Relaxed structures: HfSn3S4Se4

One point defect at a time was put into HfSn3S4Se4: S vacancy (site 1 of 4); Se vacancy (site 1 of 4); Sn vacancy (site 2 of 3). The perfect cell has 36 atoms. Its lattice was held, and the atoms relaxed.

HfSn3S4Se4 (P3m1), relaxed in r2SCAN+D3(BJ) (VASP):
{"group": "P3m1", "cell": {"a": 3.727, "c": 24.442}, "sites": [["Hf", "1a", 0, 0, 0.9296], ["S", "1b", "1/3", "2/3", 0.8742], ["S", "1c", "2/3", "1/3", 0.2499], ["S", "1c", "2/3", "1/3", 0.5003], ["S", "1c", "2/3", "1/3", 0.751], ["Se", "1a", 0, 0, 0.1252], ["Se", "1a", 0, 0, 0.6264], ["Se", "1b", "1/3", "2/3", 0.3757], ["Se", "1c", "2/3", "1/3", 0.9946], ["Sn", "1a", 0, 0, 0.441], ["Sn", "1b", "1/3", "2/3", 0.1906], ["Sn", "1b", "1/3", "2/3", 0.6917]]}

HfSn3S4Se4 (P3m1), relaxed in rev-vdW-DF2 (VASP):
{"group": "P3m1", "cell": {"a": 3.747, "c": 24.242}, "sites": [["Hf", "1a", 0, 0, 0.9295], ["S", "1b", "1/3", "2/3", 0.8736], ["S", "1c", "2/3", "1/3", 0.2519], ["S", "1c", "2/3", "1/3", 0.502], ["S", "1c", "2/3", "1/3", 0.7522], ["Se", "1a", 0, 0, 0.1238], ["Se", "1a", 0, 0, 0.6243], ["Se", "1b", "1/3", "2/3", 0.3739], ["Se", "1c", "2/3", "1/3", 0.9958], ["Sn", "1a", 0, 0, 0.441], ["Sn", "1b", "1/3", "2/3", 0.1908], ["Sn", "1b", "1/3", "2/3", 0.6913]]}

A neutral S vacancy (site 1 of 4) in HfSn3S4Se4 (P3m1), 36-atom cell, spin-polarized, relaxed in r2SCAN+D3(BJ) (VASP):
{"group": "P31m", "cell": {"a": 6.455, "c": 24.442}, "sites": [["Hf", "3c", 0, 0.3881, 0.0675], ["S", "2b", "1/3", "2/3", 0.1288], ["S", "3c", 0, 0.6667, 0.4993], ["S", "3c", 0, 0.667, 0.7513], ["S", "3c", 0, 0.6697, 0.2472], ["Se", "1a", 0, 0, 0.6242], ["Se", "2b", "1/3", "2/3", 0.6242], ["Se", "3c", 0, 0.334, 0.8763], ["Se", "3c", 0, 0.3354, 0.3723], ["Se", "3c", 0, 0.6998, 0.0076], ["Sn", "1a", 0, 0, 0.3081], ["Sn", "1a", 0, 0, 0.8106], ["Sn", "2b", "1/3", "2/3", 0.3066], ["Sn", "2b", "1/3", "2/3", 0.8103], ["Sn", "3c", 0, 0.3333, 0.5588]]}

A neutral S vacancy (site 1 of 4) in HfSn3S4Se4 (P3m1), 36-atom cell, spin-polarized, relaxed in rev-vdW-DF2 (VASP) (doubtful):
{"group": "P31m", "cell": {"a": 6.489, "c": 24.242}, "sites": [["Hf", "3c", 0, 0.3884, 0.0674], ["S", "2b", "1/3", "2/3", 0.1296], ["S", "3c", 0, 0.6668, 0.4978], ["S", "3c", 0, 0.6671, 0.7488], ["S", "3c", 0, 0.6705, 0.2465], ["Se", "1a", 0, 0, 0.6261], ["Se", "2b", "1/3", "2/3", 0.6261], ["Se", "3c", 0, 0.3344, 0.8773], ["Se", "3c", 0, 0.336, 0.3748], ["Se", "3c", 0, 0.7, 0.0061], ["Sn", "1a", 0, 0, 0.3092], ["Sn", "1a", 0, 0, 0.8099], ["Sn", "2b", "1/3", "2/3", 0.3074], ["Sn", "2b", "1/3", "2/3", 0.8095], ["Sn", "3c", 0, 0.3333, 0.5589]]}

A neutral Se vacancy (site 1 of 4) in HfSn3S4Se4 (P3m1), 36-atom cell, relaxed in r2SCAN+D3(BJ) (VASP):
35
Lattice="0 6.4553 0 -5.5904 -3.2276 0 0 0 24.4424" pbc="T T T"
Se -1.961 -1.121 0.118
Se -3.825 2.105 0.119
Se -0.098 2.106 0.119
Hf -3.826 -0.048 1.708
Hf -0.099 -0.046 1.707
Hf -1.964 3.181 1.708
S -3.824 -2.197 3.062
S -1.964 1.026 3.061
S -0.103 4.257 3.061
S -0.191 1.983 6.003
S -3.978 2.086 6.003
S -2.083 -1.192 6.388
Sn -2.136 1.161 7.333
Sn -0.072 4.041 7.333
Sn -3.964 -2.278 8.098
Se -3.773 0.326 9.202
Se -1.613 3.041 9.202
S -5.443 -1.002 12.217
S -1.714 -0.979 12.201
S -3.599 2.259 12.217
Sn -5.454 -3.138 13.685
Sn -3.59 0.085 13.655
Sn -1.731 3.32 13.655
Se -3.586 -2.06 15.268
Se -5.462 1.151 15.258
Se -1.743 1.166 15.258
S -5.562 -1.048 18.332
S -1.832 -1.047 18.333
S -3.698 2.179 18.332
Sn -3.7 -2.126 19.78
Sn -5.563 1.102 19.785
Sn -1.836 1.102 19.785
Se -5.564 -3.202 21.38
Se -3.703 0.023 21.379
Se -1.841 3.253 21.379

A neutral Se vacancy (site 1 of 4) in HfSn3S4Se4 (P3m1), 36-atom cell, relaxed in rev-vdW-DF2 (VASP):
35
Lattice="0 6.4895 0 -5.62 -3.2447 0 0 0 24.2416" pbc="T T T"
Se -1.971 -1.127 0.092
Se -3.845 2.117 0.092
Se -0.098 2.118 0.092
Hf -3.847 -0.048 1.7
Hf -0.099 -0.047 1.699
Hf -1.974 3.198 1.7
S -3.844 -2.208 3.055
S -1.974 1.032 3.055
S -0.103 4.28 3.055
S -0.181 1.99 5.929
S -3.997 2.109 5.929
S -2.116 -1.211 6.289
Sn -2.146 1.153 7.277
Sn -0.083 4.07 7.277
Sn -4.001 -2.299 8.035
Se -3.802 0.331 9.173
Se -1.624 3.048 9.173
S -5.468 -1.013 12.082
S -1.717 -0.981 12.062
S -3.62 2.277 12.082
Sn -3.609 0.083 13.544
Sn -1.742 3.339 13.544
Sn -5.483 -3.155 13.584
Se -3.602 -2.069 15.192
Se -5.493 1.152 15.179
Se -1.758 1.173 15.179
S -5.585 -1.051 18.134
S -1.837 -1.05 18.135
S -3.712 2.194 18.134
Sn -3.715 -2.134 19.613
Sn -5.588 1.111 19.615
Sn -1.841 1.11 19.615
Se -5.591 -3.217 21.241
Se -3.719 0.027 21.239
Se -1.846 3.272 21.239

A neutral Sn vacancy (site 2 of 3) in HfSn3S4Se4 (P3m1), 36-atom cell, relaxed in r2SCAN+D3(BJ) (VASP):
35
Lattice="0 6.4553 0 -5.5904 -3.2276 0 0 0 24.4424" pbc="T T T"
Se -2.119 -1.22 0.204
Se -3.995 2.003 0.218
Se -0.265 1.999 0.218
Hf -3.987 -0.147 1.798
Hf -0.26 -0.147 1.808
Hf -2.124 3.081 1.798
S -3.982 -2.296 3.15
S -2.126 0.93 3.151
S -0.26 4.154 3.151
S -1.953 -1.124 6.098
S -3.817 2.104 6.097
S -0.09 2.103 6.097
Sn -3.813 -2.198 7.546
Sn -1.949 1.03 7.546
Sn -0.085 4.257 7.546
Se -3.806 -0.042 9.138
Se -0.079 -0.042 9.139
Se -1.943 3.185 9.138
S -1.83 -1.054 12.121
S -5.55 -1.042 12.13
S -3.68 2.175 12.13
Sn -5.548 -3.2 13.565
Sn -3.681 0.027 13.583
Sn -1.819 3.259 13.583
Se -3.676 -2.119 15.171
Se -5.549 1.123 15.169
Se -1.804 1.093 15.169
S -5.345 -0.902 18.069
S -3.457 2.282 18.069
S -1.59 -0.914 19.123
Sn -5.075 1.106 19.365
Sn -1.583 1.512 19.365
Se -4.178 -2.409 21.524
Se -4.021 -0.047 21.57
Se -2.054 3.001 21.57

A neutral Sn vacancy (site 2 of 3) in HfSn3S4Se4 (P3m1), 36-atom cell, relaxed in rev-vdW-DF2 (VASP):
35
Lattice="0 6.4895 0 -5.62 -3.2447 0 0 0 24.2416" pbc="T T T"
Se -2.145 -1.235 0.171
Se -4.036 2.004 0.185
Se -0.285 1.997 0.185
Hf -4.025 -0.158 1.782
Hf -0.278 -0.157 1.797
Hf -2.152 3.088 1.782
S -4.019 -2.317 3.137
S -2.155 0.926 3.138
S -0.278 4.165 3.138
S -1.964 -1.13 6.016
S -3.838 2.115 6.015
S -0.09 2.113 6.015
Sn -3.832 -2.209 7.492
Sn -1.958 1.036 7.491
Sn -0.085 4.28 7.491
Se -3.824 -0.04 9.113
Se -0.077 -0.041 9.114
Se -1.95 3.203 9.113
S -1.843 -1.061 11.983
S -5.58 -1.046 11.994
S -3.699 2.185 11.994
Sn -5.578 -3.217 13.457
Sn -3.7 0.028 13.477
Sn -1.828 3.276 13.477
Se -3.691 -2.128 15.091
Se -5.579 1.134 15.091
Se -1.81 1.096 15.091
S -5.329 -0.91 17.894
S -3.456 2.335 17.894
S -1.627 -0.936 18.885
Sn -5.099 1.138 19.198
Sn -1.567 1.51 19.198
Se -4.193 -2.417 21.38
Se -4.011 -0.023 21.423
Se -2.028 3.033 21.423
